Relaxed structures from a DFT study of In on Sc's site in Sc2O3 (Ia-3)

They can include metastable forms and reference structures, such as a clean host or a free molecule. Learned potentials proposed many of the starting structures, and made any amorphous part.

A periodic cell (InO96Sc63, charge -2), relaxed in r2SCAN:
160
Lattice="-9.8336 -9.8336 0 -9.8336 0 -9.8336 0 -9.8336 -9.8336" pbc="T T T"
In -19.355 -19.354 -19.354
O -11.241 -11.106 -18.636
O -13.81 -13.349 -18.38
O -16.035 -15.679 -18.268
Sc -12.658 -14.756 -17.213
Sc -11.983 -9.795 -17.214
Sc -14.752 -12.293 -16.866
Sc -9.827 -7.392 -16.87
O -16.038 -13.813 -16.147
O -13.47 -10.779 -16.145
O -8.533 -8.91 -16.102
O -15.68 -18.268 -16.035
O -13.815 -16.147 -16.037
O -10.787 -11.238 -16
O -18.269 -16.035 -15.679
O -13.361 -13.464 -15.688
O -11.207 -8.558 -15.605
Sc -12.294 -16.866 -14.751
Sc -14.755 -14.754 -14.754
Sc -17.214 -12.657 -14.756
Sc -9.836 -9.848 -14.753
Sc -7.379 -7.733 -14.752
Sc -12.294 -11.942 -14.748
O -13.349 -18.38 -13.809
O -16.148 -16.037 -13.814
O -11.23 -13.469 -13.819
O -8.435 -11.136 -13.811
O -13.37 -8.543 -13.821
O -10.779 -16.145 -13.47
O -15.689 -13.36 -13.464
O -13.82 -11.229 -13.469
O -8.895 -8.447 -13.452
O -10.775 -6.305 -13.455
O -13.464 -15.689 -13.361
O -8.543 -13.821 -13.369
O -6.209 -8.897 -13.359
O -18.381 -13.81 -13.349
O -11.127 -10.785 -13.337
Sc -14.757 -17.213 -12.657
Sc -9.834 -12.305 -12.653
Sc -16.866 -14.751 -12.293
Sc -11.943 -14.748 -12.293
Sc -12.653 -9.834 -12.304
Sc -7.732 -9.845 -12.301
Sc -2.762 -9.81 -12.265
Sc -11.954 -4.906 -12.293
Sc -9.795 -17.213 -11.983
Sc -4.907 -12.293 -11.953
Sc -14.749 -12.293 -11.942
Sc -9.847 -7.387 -11.949
O -11.106 -18.635 -11.24
O -8.558 -15.606 -11.206
O -13.47 -13.819 -11.229
O -16.001 -10.786 -11.239
O -6.216 -10.791 -11.249
O -11.131 -8.904 -11.234
O -8.559 -5.875 -11.248
O -10.786 -13.338 -11.126
O -18.636 -11.241 -11.107
O -8.905 -11.235 -11.131
O -4.022 -8.46 -11.15
O -13.811 -8.435 -11.136
O -5.865 -6.315 -11.133
O -10.78 -3.514 -11.114
O -11.239 -16 -10.787
O -16.145 -13.47 -10.779
O -6.306 -13.455 -10.775
O -13.338 -11.127 -10.786
O -3.515 -11.114 -10.78
O -8.453 -8.559 -10.78
O -11.25 -6.217 -10.791
Sc -4.935 -9.843 -9.855
Sc -2.503 -7.68 -9.875
Sc -7.393 -16.871 -9.827
Sc -9.849 -14.753 -9.835
Sc -4.916 -14.745 -9.837
Sc -12.305 -12.653 -9.833
Sc -17.215 -11.983 -9.794
Sc -7.388 -11.95 -9.847
Sc -14.754 -9.835 -9.848
Sc -9.844 -9.843 -9.843
Sc -12.302 -7.732 -9.845
Sc -7.394 -7.031 -9.848
Sc -9.856 -4.936 -9.843
Sc -4.939 -4.915 -9.834
Sc -12.266 -2.762 -9.81
O -8.447 -13.452 -8.894
O -11.236 -11.131 -8.905
O -6.353 -8.558 -8.92
O -16.102 -8.532 -8.91
O -13.359 -6.209 -8.898
O -3.584 -6.195 -8.916
O -8.452 -3.736 -8.949
O -15.606 -11.206 -8.558
O -5.876 -11.247 -8.559
O -10.781 -8.453 -8.559
O -8.921 -6.354 -8.559
O -8.911 -16.102 -8.532
O -13.822 -13.369 -8.543
O -8.56 -10.781 -8.453
O -3.735 -8.949 -8.451
O -6.232 -5.869 -8.451
O -11.151 -4.022 -8.46
O -11.137 -13.81 -8.435
O -13.454 -8.895 -8.446
O -1.337 -8.114 -8.345
O -8.344 -1.34 -8.112
Sc -9.846 -12.301 -7.731
Sc -14.753 -7.379 -7.733
Sc -4.939 -7.395 -7.75
Sc -9.877 -2.504 -7.679
Sc -7.734 -14.753 -7.378
Sc -16.873 -9.826 -7.392
Sc -11.95 -9.847 -7.387
Sc -7.032 -9.847 -7.394
Sc -7.751 -4.938 -7.396
Sc -2.814 -4.946 -7.384
Sc -9.848 -7.394 -7.032
Sc -4.917 -2.45 -7.023
O -8.559 -8.92 -6.353
O -13.456 -10.775 -6.305
O -11.133 -5.864 -6.316
O -1.292 -5.835 -6.282
O -6.217 -3.987 -6.329
O -8.899 -13.359 -6.208
O -10.792 -11.249 -6.216
O -5.87 -8.451 -6.232
O -3.988 -6.329 -6.217
O -8.916 -3.584 -6.195
O -6.316 -11.133 -5.865
O -11.248 -8.559 -5.875
O -8.452 -6.232 -5.87
O -3.526 -3.642 -5.858
O -6.282 -1.291 -5.836
Sc -12.294 -11.954 -4.907
Sc -9.844 -9.855 -4.935
Sc -4.916 -9.834 -4.938
Sc -7.396 -7.75 -4.937
Sc -2.451 -7.023 -4.916
Sc -9.835 -4.938 -4.915
Sc -4.926 -4.925 -4.925
Sc -0.004 -4.916 -4.911
Sc -7.385 -2.813 -4.947
Sc -4.912 -0.003 -4.916
O -8.46 -11.15 -4.022
O -6.33 -6.217 -3.987
O -1.389 -3.625 -3.964
O -8.95 -8.451 -3.735
O -6.196 -8.915 -3.584
O -5.859 -3.525 -3.642
O -3.966 -1.388 -3.625
O -11.114 -10.779 -3.514
O -3.642 -5.859 -3.525
Sc -9.811 -12.266 -2.762
Sc -4.947 -7.385 -2.813
Sc -7.68 -9.876 -2.503
Sc -7.023 -4.916 -2.45
O -3.625 -3.965 -1.388
O -8.114 -8.345 -1.337
O -5.836 -6.281 -1.292

A periodic cell (InO96Sc63, charge -1, atomic moments summing to 0.7 μB), relaxed in r2SCAN:
160
Lattice="-9.8336 -9.8336 0 -9.8336 0 -9.8336 0 -9.8336 -9.8336" pbc="T T T"
O -11.345 -11.189 -18.589
O -13.826 -13.372 -18.376
O -16.038 -15.692 -18.275
Sc -12.65 -14.758 -17.209
Sc -11.973 -9.815 -17.187
Sc -14.742 -12.289 -16.858
Sc -9.85 -7.374 -16.866
O -8.551 -8.892 -16.152
O -16.036 -13.813 -16.147
O -13.469 -10.767 -16.122
O -15.692 -18.275 -16.038
O -13.813 -16.148 -16.036
O -10.766 -11.225 -16.001
O -18.275 -16.039 -15.692
O -13.352 -13.459 -15.685
O -11.222 -8.536 -15.657
Sc -14.75 -14.751 -14.751
Sc -17.208 -12.65 -14.758
Sc -9.833 -9.831 -14.751
Sc -7.379 -7.725 -14.758
Sc -12.289 -16.858 -14.743
Sc -12.287 -11.935 -14.741
Sc -14.751 -9.834 -14.748
O -13.372 -18.376 -13.826
O -16.148 -16.036 -13.814
O -11.224 -13.454 -13.809
O -8.433 -11.12 -13.807
O -13.357 -8.541 -13.811
O -10.767 -16.123 -13.47
O -15.684 -13.353 -13.459
O -13.809 -11.224 -13.454
O -8.89 -8.436 -13.46
O -10.772 -6.309 -13.459
O -13.459 -15.685 -13.353
O -18.375 -13.826 -13.372
O -8.541 -13.812 -13.358
O -6.211 -8.895 -13.36
O -11.118 -10.767 -13.339
Sc -14.757 -17.209 -12.65
Sc -9.828 -12.288 -12.643
Sc -16.857 -14.743 -12.291
Sc -11.934 -14.741 -12.287
Sc -12.642 -9.828 -12.288
Sc -7.724 -9.832 -12.29
Sc -2.812 -9.818 -12.302
Sc -11.941 -4.911 -12.29
Sc -9.814 -17.186 -11.973
Sc -14.74 -12.287 -11.935
Sc -4.911 -12.29 -11.942
Sc -9.832 -7.374 -11.942
O -11.19 -18.587 -11.345
O -8.536 -15.657 -11.222
O -13.454 -13.81 -11.224
O -18.586 -11.345 -11.191
O -16 -10.765 -11.226
O -6.205 -10.775 -11.229
O -11.118 -8.893 -11.225
O -8.544 -5.857 -11.233
O -10.767 -13.339 -11.119
O -8.893 -11.225 -11.119
O -13.806 -8.433 -11.119
O -4.019 -8.444 -11.127
O -5.855 -6.306 -11.127
O -10.775 -3.517 -11.12
O -11.225 -16 -10.766
O -16.123 -13.469 -10.767
O -6.309 -13.458 -10.772
O -13.339 -11.119 -10.767
O -3.516 -11.12 -10.776
O -8.439 -8.545 -10.772
O -11.229 -6.206 -10.777
Sc -7.374 -16.865 -9.851
Sc -2.473 -7.695 -9.853
Sc -14.748 -14.751 -9.834
Sc -9.83 -14.751 -9.833
Sc -12.287 -12.643 -9.828
Sc -17.187 -11.972 -9.815
Sc -7.374 -11.942 -9.833
Sc -14.751 -9.832 -9.831
Sc -9.832 -9.832 -9.832
Sc -4.913 -9.833 -9.835
Sc -12.29 -7.724 -9.832
Sc -7.376 -7.021 -9.838
Sc -9.835 -4.914 -9.834
Sc -12.302 -2.813 -9.818
O -8.435 -13.46 -8.89
O -11.225 -11.119 -8.893
O -16.152 -8.551 -8.892
O -6.324 -8.546 -8.897
O -13.359 -6.211 -8.895
O -3.538 -6.197 -8.898
O -8.441 -3.656 -8.893
O -8.892 -16.152 -8.551
O -13.811 -13.358 -8.541
O -15.657 -11.221 -8.536
O -5.857 -11.233 -8.546
O -10.771 -8.44 -8.545
O -1.029 -8.375 -8.518
O -8.897 -6.324 -8.547
O -11.12 -13.806 -8.432
O -8.545 -10.772 -8.44
O -13.46 -8.891 -8.435
O -3.656 -8.893 -8.441
O -6.21 -5.854 -8.442
O -11.126 -4.019 -8.444
O -8.518 -1.029 -8.376
Sc -9.832 -12.29 -7.724
Sc -14.758 -7.379 -7.725
Sc -4.924 -7.378 -7.731
Sc -9.852 -2.473 -7.695
Sc -7.725 -14.759 -7.379
Sc -16.866 -9.85 -7.374
Sc -11.941 -9.832 -7.374
Sc -7.022 -9.837 -7.377
Sc -7.731 -4.924 -7.378
Sc -2.809 -4.921 -7.377
Sc -9.837 -7.376 -7.022
Sc -4.912 -2.459 -7.018
O -13.458 -10.773 -6.309
O -8.546 -8.897 -6.324
O -11.126 -5.856 -6.307
O -1.292 -5.848 -6.305
O -6.208 -3.982 -6.312
O -8.895 -13.36 -6.211
O -10.775 -11.229 -6.205
O -5.855 -8.442 -6.21
O -3.982 -6.312 -6.208
O -8.899 -3.538 -6.197
O -6.306 -11.126 -5.856
O -11.233 -8.545 -5.857
O -8.441 -6.21 -5.856
O -3.521 -3.63 -5.854
O -6.303 -1.292 -5.848
Sc -12.29 -11.941 -4.912
Sc -9.833 -9.834 -4.914
Sc -7.378 -7.731 -4.924
Sc -2.459 -7.018 -4.912
Sc -9.834 -4.915 -4.917
Sc -4.916 -4.916 -4.916
Sc 0 -4.92 -4.921
Sc -7.378 -2.809 -4.922
Sc -4.92 0 -4.92
O -8.444 -11.127 -4.019
O -6.312 -6.208 -3.982
O -1.394 -3.633 -3.982
O -8.893 -8.441 -3.656
O -5.854 -3.521 -3.631
O -3.982 -1.394 -3.634
O -11.119 -10.775 -3.517
O -6.197 -8.898 -3.539
O -3.63 -5.855 -3.521
Sc -9.818 -12.302 -2.814
Sc -4.921 -7.378 -2.809
Sc -7.695 -9.852 -2.473
Sc -7.017 -4.912 -2.459
O -3.633 -3.982 -1.394
O -5.847 -6.304 -1.292
O -8.377 -8.519 -1.028
Sc -4.92 -4.921 0
In -0.047 -0.047 -0.047

A periodic cell (InO48Sc31, charge -1, atomic moments summing to 0.8 μB), relaxed in r2SCAN:
80
Lattice="0 0 -9.8336 0 9.8336 0 9.8336 0 0" pbc="T T T"
In 0.045 0.044 -9.786
Sc 4.916 4.918 -9.829
Sc 7.376 7.024 -9.81
Sc 2.477 7.685 -9.815
O 3.501 1.278 -8.892
O 6.286 3.633 -8.895
O 1.397 6.159 -8.897
O 8.367 8.506 -8.789
O 8.745 1.515 -8.468
O 0.941 3.498 -8.549
O 5.851 6.294 -8.534
O 4.022 8.435 -8.544
O 6.163 0.931 -8.433
O 3.629 3.979 -8.436
O 8.539 5.815 -8.436
O 1.36 8.74 -8.316
Sc 4.903 2.448 -7.728
Sc 9.817 7.345 -7.687
Sc 7.69 0.013 -7.357
Sc 2.103 4.901 -7.378
Sc 7.019 4.901 -7.374
Sc 2.817 9.808 -7.364
Sc 9.817 2.466 -7.013
Sc 4.931 7.376 -7.019
O 1.284 0.935 -6.333
O 8.537 3.99 -6.288
O 3.632 5.849 -6.315
O 6.201 8.894 -6.288
O 3.981 1.389 -6.202
O 5.849 3.516 -6.2
O 0.935 6.285 -6.196
O 8.891 8.431 -6.172
O 8.439 1.286 -5.812
O 1.395 3.626 -5.85
O 6.315 6.2 -5.844
O 3.544 8.53 -5.839
Sc 2.449 2.099 -4.928
Sc 7.38 2.812 -4.902
Sc 0.003 4.916 -4.91
Sc 4.914 4.914 -4.914
Sc 2.455 7.01 -4.926
Sc 7.384 7.726 -4.9
Sc 0.003 9.828 -4.916
Sc 4.921 9.83 -4.913
O 6.299 1.295 -3.981
O 3.518 3.626 -3.982
O 8.441 6.203 -3.975
O 1.395 8.533 -4.01
O 0.933 1.396 -3.667
O 8.898 3.54 -3.633
O 3.989 6.315 -3.626
O 5.859 8.439 -3.624
O 3.636 0.933 -3.546
O 6.204 3.982 -3.516
O 1.297 5.846 -3.532
O 8.553 8.889 -3.499
Sc 4.903 2.453 -2.814
Sc 0.019 7.368 -2.803
Sc 7.027 0.015 -2.455
Sc 2.815 4.928 -2.456
Sc 2.142 9.815 -2.483
Sc 7.733 4.928 -2.449
Sc 0.016 2.474 -2.141
Sc 4.933 7.382 -2.099
O 8.509 1.039 -1.467
O 1.292 4.018 -1.394
O 6.208 5.853 -1.389
O 3.657 8.89 -1.397
O 5.82 1.395 -1.294
O 3.992 3.54 -1.296
O 8.892 6.329 -1.277
O 1.043 8.361 -1.322
O 1.518 1.359 -1.088
O 8.431 3.655 -0.94
O 3.544 6.197 -0.935
O 6.335 8.548 -0.938
Sc 7.35 2.139 -0.013
Sc 2.468 2.815 -0.016
Sc 9.831 4.911 0.001
Sc 4.918 9.83 -0.001

A periodic cell (InO48Sc31), relaxed in HSE06:
80
Lattice="0 0 -9.8336 0 9.8336 0 9.8336 0 0" pbc="T T T"
In 0.002 0 -9.828
Sc 4.919 0 -9.828
Sc 7.36 2.119 -9.832
Sc 2.465 2.815 -9.83
Sc 0.001 4.917 -9.828
Sc 4.919 4.917 -9.828
Sc 7.372 7.018 -9.826
Sc 2.478 7.714 -9.824
O 3.526 1.291 -8.884
O 6.303 3.627 -8.889
O 1.392 6.199 -8.884
O 8.409 8.523 -8.85
O 8.857 1.426 -8.517
O 0.946 3.524 -8.538
O 5.857 6.301 -8.535
O 3.988 8.444 -8.535
O 6.2 0.944 -8.438
O 3.628 3.977 -8.44
O 8.543 5.847 -8.438
O 1.313 8.855 -8.403
Sc 4.915 2.458 -7.72
Sc 9.831 7.358 -7.709
Sc 7.716 0.005 -7.353
Sc 2.109 4.913 -7.37
Sc 7.021 4.915 -7.368
Sc 2.817 9.832 -7.365
Sc 0 2.464 -7.013
Sc 4.92 7.373 -7.014
O 1.293 0.944 -6.305
O 8.542 3.978 -6.295
O 3.627 5.856 -6.3
O 6.208 8.894 -6.295
O 3.979 1.388 -6.202
O 5.858 3.528 -6.202
O 0.941 6.301 -6.201
O 8.892 8.444 -6.193
O 1.39 3.627 -5.851
O 6.307 6.208 -5.851
O 3.534 8.54 -5.85
O 8.446 1.293 -5.842
Sc 0.002 0 -4.911
Sc 4.918 0 -4.912
Sc 2.46 2.108 -4.915
Sc 7.375 2.813 -4.91
Sc 0.002 4.917 -4.911
Sc 4.918 4.917 -4.912
Sc 2.462 7.02 -4.913
Sc 7.378 7.726 -4.908
O 6.303 1.293 -3.973
O 3.53 3.626 -3.972
O 8.447 6.207 -3.972
O 1.392 8.541 -3.981
O 0.946 1.39 -3.629
O 8.896 3.533 -3.622
O 3.979 6.305 -3.62
O 5.859 8.446 -3.621
O 3.63 0.94 -3.527
O 6.21 3.978 -3.523
O 1.295 5.856 -3.527
O 8.544 8.89 -3.518
Sc 4.917 2.46 -2.808
Sc 0.004 7.371 -2.81
Sc 7.02 0.002 -2.457
Sc 2.815 4.918 -2.455
Sc 7.728 4.921 -2.452
Sc 2.122 9.829 -2.471
Sc 0.006 2.476 -2.114
Sc 4.923 7.376 -2.103
O 8.524 0.979 -1.42
O 1.294 3.987 -1.384
O 6.209 5.857 -1.383
O 3.637 8.89 -1.384
O 5.849 1.39 -1.287
O 3.98 3.533 -1.288
O 8.892 6.31 -1.286
O 0.98 8.408 -1.306
O 1.428 1.311 -0.973
O 8.445 3.635 -0.939
O 3.535 6.206 -0.934
O 6.312 8.542 -0.938

A periodic cell (InO48Sc31, charge -1, net moment 1 μB), relaxed in HSE06:
80
Lattice="0 0 -9.8336 0 9.8336 0 9.8336 0 0" pbc="T T T"
Sc 7.374 7.015 -9.813
Sc 2.49 7.688 -9.815
Sc 4.925 9.831 -9.83
O 3.51 1.282 -8.891
O 6.288 3.626 -8.896
O 1.4 6.171 -8.887
O 8.289 8.446 -8.698
O 8.779 1.47 -8.499
O 0.946 3.505 -8.55
O 3.626 3.969 -8.451
O 5.848 6.281 -8.533
O 4.019 8.441 -8.533
O 6.175 0.945 -8.439
O 8.544 5.806 -8.442
O 1.338 8.772 -8.361
Sc 4.904 2.448 -7.73
Sc 9.816 7.358 -7.693
Sc 2.106 4.899 -7.383
Sc 7.018 4.902 -7.377
Sc 2.808 9.81 -7.38
Sc 7.693 0.018 -7.347
Sc 9.816 2.453 -7.03
Sc 4.933 7.373 -7.014
O 1.288 0.941 -6.327
O 8.536 3.977 -6.294
O 3.631 5.847 -6.311
O 6.204 8.894 -6.279
O 3.974 1.38 -6.212
O 5.853 3.522 -6.206
O 0.941 6.284 -6.205
O 8.903 8.441 -6.156
O 1.386 3.62 -5.862
O 6.315 6.205 -5.851
O 3.543 8.531 -5.855
O 8.448 1.298 -5.818
Sc 0.003 0.001 -4.912
Sc 2.455 2.101 -4.933
Sc 7.378 2.816 -4.904
Sc 0.002 4.915 -4.922
Sc 4.92 4.916 -4.917
Sc 2.461 7.013 -4.929
Sc 7.388 7.731 -4.9
Sc 4.915 9.831 -4.917
O 6.287 1.299 -3.989
O 3.528 3.626 -3.984
O 8.451 6.207 -3.978
O 1.396 8.54 -4.026
O 0.95 1.393 -3.662
O 8.901 3.552 -3.634
O 1.304 5.843 -3.551
O 3.987 6.308 -3.626
O 5.86 8.446 -3.625
O 3.632 0.935 -3.548
O 6.21 3.981 -3.523
O 8.549 8.893 -3.506
Sc 4.907 2.454 -2.818
Sc 0.024 7.369 -2.817
Sc 7.019 0.02 -2.462
Sc 2.821 4.928 -2.458
Sc 7.737 4.931 -2.451
Sc 2.146 9.81 -2.473
Sc 0.024 2.483 -2.143
Sc 4.938 7.383 -2.101
O 8.45 1.135 -1.547
O 1.303 4.013 -1.389
O 6.213 5.854 -1.386
O 1.139 8.284 -1.387
O 3.682 8.898 -1.39
O 5.812 1.391 -1.29
O 3.982 3.538 -1.301
O 8.897 6.325 -1.287
O 1.477 1.332 -1.059
O 8.447 3.677 -0.935
O 3.559 6.198 -0.938
O 6.331 8.545 -0.938
In 9.768 9.762 -0.07
Sc 7.366 2.141 -0.02
Sc 2.457 2.802 -0.021
Sc 0.007 4.92 0
Sc 4.92 4.909 -0.002

A periodic cell (InO48Sc31, charge -2), relaxed in HSE06:
80
Lattice="0 0 -9.8336 0 9.8336 0 9.8336 0 0" pbc="T T T"
Sc 4.91 4.934 -9.829
Sc 9.817 4.907 -9.832
Sc 7.4 7.065 -9.801
Sc 2.455 7.681 -9.791
In 0.295 0.296 -9.539
O 3.53 1.3 -8.914
O 6.25 3.643 -8.904
O 1.381 6.113 -8.93
O 8.402 8.541 -8.773
O 4.054 8.452 -8.557
O 6.113 0.903 -8.453
O 0.92 3.529 -8.535
O 5.862 6.307 -8.528
O 3.615 3.98 -8.445
O 8.515 5.819 -8.445
O 8.495 1.723 -8.343
O 1.492 8.493 -8.109
Sc 4.898 2.443 -7.744
Sc 9.796 7.335 -7.673
Sc 7.68 0.043 -7.378
Sc 2.089 4.898 -7.391
Sc 7.013 4.893 -7.378
Sc 2.8 9.824 -7.392
Sc 9.823 2.443 -7.032
Sc 4.929 7.389 -7.018
O 1.298 0.92 -6.305
O 8.534 3.999 -6.266
O 3.626 5.854 -6.316
O 6.213 8.897 -6.29
O 3.979 1.389 -6.219
O 5.853 3.518 -6.207
O 0.929 6.251 -6.19
O 8.871 8.425 -6.164
O 1.388 3.615 -5.854
O 8.452 1.277 -5.78
O 6.31 6.204 -5.846
O 3.567 8.535 -5.835
Sc 4.934 0.005 -4.924
Sc 2.443 2.089 -4.935
Sc 7.389 2.815 -4.905
Sc 0.005 4.91 -4.9
Sc 4.913 4.915 -4.92
Sc 2.456 7.014 -4.942
Sc 7.387 7.729 -4.894
Sc 0.002 9.818 -4.927
O 6.306 1.306 -3.972
O 3.518 3.627 -3.98
O 8.455 6.214 -3.96
O 1.389 8.516 -4.015
O 0.903 1.382 -3.72
O 3.643 0.93 -3.583
O 8.897 3.544 -3.621
O 3.988 6.31 -3.629
O 5.874 8.456 -3.62
O 6.203 3.988 -3.524
O 1.305 5.862 -3.528
O 8.558 8.886 -3.493
Sc 4.892 2.455 -2.82
Sc 0.032 7.399 -2.768
Sc 2.16 9.796 -2.498
Sc 7.065 0.033 -2.434
Sc 2.814 4.929 -2.444
Sc 7.729 4.94 -2.446
Sc 0.042 2.455 -2.152
Sc 4.939 7.389 -2.105
O 8.541 1.06 -1.431
O 1.276 4.054 -1.381
O 6.213 5.874 -1.379
O 3.669 8.872 -1.409
O 5.819 1.389 -1.317
O 1.723 1.491 -1.339
O 3.999 3.567 -1.299
O 8.885 6.341 -1.276
O 1.061 8.402 -1.294
O 8.424 3.67 -0.963
O 3.544 6.213 -0.937
O 6.341 8.558 -0.948
Sc 4.906 0.001 -0.016
Sc 7.336 2.161 -0.037
Sc 2.442 2.802 -0.01

A periodic cell (InO48Sc31, charge +1, net moment 1 μB), relaxed in HSE06:
80
Lattice="0 0 -9.8336 0 9.8336 0 9.8336 0 0" pbc="T T T"
Sc 4.905 0.017 -9.823
In 9.821 0.04 -9.78
Sc 2.474 2.808 -9.83
Sc 0.021 4.908 -9.81
Sc 4.935 4.907 -9.83
Sc 7.359 7.05 -9.806
Sc 2.531 7.661 -9.746
O 3.517 1.291 -8.882
O 6.307 3.631 -8.886
O 1.405 6.185 -8.862
O 8.406 8.546 -8.844
O 8.839 1.45 -8.51
O 0.95 3.519 -8.545
O 5.858 6.309 -8.536
O 3.998 8.444 -8.523
O 6.19 0.945 -8.447
O 3.633 3.976 -8.448
O 8.544 5.859 -8.447
O 1.316 8.856 -8.42
Sc 4.916 2.463 -7.718
Sc 9.828 7.36 -7.703
Sc 2.815 0.005 -7.357
Sc 2.122 4.907 -7.364
Sc 7.026 4.919 -7.37
Sc 7.704 0.016 -7.348
Sc 9.832 2.469 -7.015
Sc 4.926 7.372 -7.005
O 1.29 0.945 -6.31
O 8.544 3.979 -6.303
O 3.631 5.86 -6.295
O 6.205 8.9 -6.293
O 3.979 1.393 -6.202
O 5.86 3.533 -6.201
O 0.943 6.309 -6.196
O 8.894 8.451 -6.191
O 1.393 3.63 -5.861
O 6.309 6.213 -5.851
O 8.448 1.295 -5.84
O 3.528 8.546 -5.841
Sc 4.929 0.006 -4.922
Sc 9.825 0.02 -4.919
Sc 2.466 2.131 -4.938
Sc 7.374 2.812 -4.918
Sc 0.008 4.902 -4.93
Sc 4.922 4.921 -4.915
Sc 2.476 7.016 -4.912
Sc 7.362 7.738 -4.915
O 6.305 1.298 -3.97
O 3.538 3.631 -3.973
O 8.436 6.197 -3.979
O 1.398 8.552 -3.922
O 0.958 1.414 -3.644
O 8.893 3.53 -3.628
O 3.98 6.302 -3.615
O 5.848 8.454 -3.618
O 3.637 0.955 -3.529
O 6.22 3.987 -3.518
O 1.295 5.842 -3.549
O 8.539 8.895 -3.535
Sc 9.812 7.342 -2.92
Sc 4.931 2.476 -2.81
Sc 7.016 0.004 -2.455
Sc 2.171 0.066 -2.533
Sc 2.814 4.914 -2.455
Sc 7.716 4.912 -2.476
Sc 9.832 2.48 -2.123
Sc 4.915 7.373 -2.103
O 8.529 0.982 -1.409
O 1.297 3.963 -1.384
O 6.248 5.875 -1.384
O 3.537 8.868 -1.371
O 5.842 1.391 -1.29
O 3.983 3.529 -1.291
O 8.975 6.416 -1.264
O 0.868 8.215 -1.227
O 1.423 1.25 -0.983
O 8.445 3.673 -0.947
O 3.558 6.193 -0.924
O 6.271 8.553 -0.933
Sc 7.349 2.132 -0.002

A periodic cell (InO48Sc31, charge +2), relaxed in HSE06:
80
Lattice="0 0 -9.8336 0 9.8336 0 9.8336 0 0" pbc="T T T"
Sc 4.93 0.03 -9.821
Sc 2.512 2.844 -9.805
Sc 0.027 4.897 -9.822
Sc 4.967 4.899 -9.831
Sc 7.394 7.054 -9.827
Sc 7.301 2.176 -9.747
Sc 2.706 7.596 -9.627
In 0.166 0.16 -9.526
O 3.538 1.287 -8.873
O 6.321 3.625 -8.862
O 1.414 6.172 -8.888
O 8.454 8.566 -8.845
O 8.816 1.49 -8.519
O 0.958 3.515 -8.527
O 8.553 5.847 -8.46
O 5.874 6.302 -8.536
O 4.089 8.452 -8.494
O 1.417 8.781 -8.458
O 6.178 0.946 -8.431
O 3.658 3.987 -8.423
Sc 4.904 2.467 -7.683
Sc 9.825 7.326 -7.718
Sc 7.037 4.923 -7.351
Sc 2.861 0.011 -7.325
Sc 2.123 4.899 -7.344
Sc 7.693 9.821 -7.34
Sc 0.007 2.498 -6.983
Sc 4.941 7.338 -6.976
O 1.289 0.922 -6.352
O 8.55 3.986 -6.287
O 3.624 5.855 -6.28
O 6.2 8.885 -6.293
O 3.981 1.382 -6.184
O 5.87 3.519 -6.193
O 0.945 6.301 -6.195
O 8.909 8.437 -6.235
O 8.455 1.288 -5.856
O 6.299 6.18 -5.856
O 1.398 3.624 -5.84
O 3.516 8.537 -5.833
Sc 7.353 7.711 -4.972
Sc 2.477 2.124 -4.927
Sc 7.382 2.799 -4.911
Sc 0.016 4.914 -4.907
Sc 4.919 4.898 -4.906
Sc 2.45 7.019 -4.879
Sc 4.903 9.821 -4.905
Sc 9.821 9.831 -4.945
O 6.294 1.268 -3.984
O 3.544 3.608 -3.962
O 8.424 6.197 -3.976
O 1.364 8.531 -3.87
O 0.977 1.423 -3.667
O 8.435 8.867 -3.694
O 8.918 3.529 -3.625
O 3.97 6.281 -3.606
O 5.804 8.417 -3.627
O 3.634 0.933 -3.491
O 6.228 3.962 -3.518
O 1.272 5.863 -3.51
Sc 9.689 7.372 -2.9
Sc 4.95 2.462 -2.804
Sc 2.102 0.087 -2.499
Sc 2.824 4.908 -2.465
Sc 7.737 4.883 -2.456
Sc 6.965 9.745 -2.543
Sc 0.107 2.525 -2.154
Sc 4.902 7.334 -2.099
O 8.836 0.574 -1.669
O 9.769 9.239 -1.64
O 1.324 3.99 -1.384
O 6.251 5.854 -1.382
O 6 1.374 -1.298
O 4.024 3.505 -1.277
O 8.958 6.321 -1.291
O 3.41 8.814 -1.304
O 8.482 3.503 -0.971
O 6.236 8.532 -0.955
O 1.457 1.352 -0.927
O 3.583 6.157 -0.91
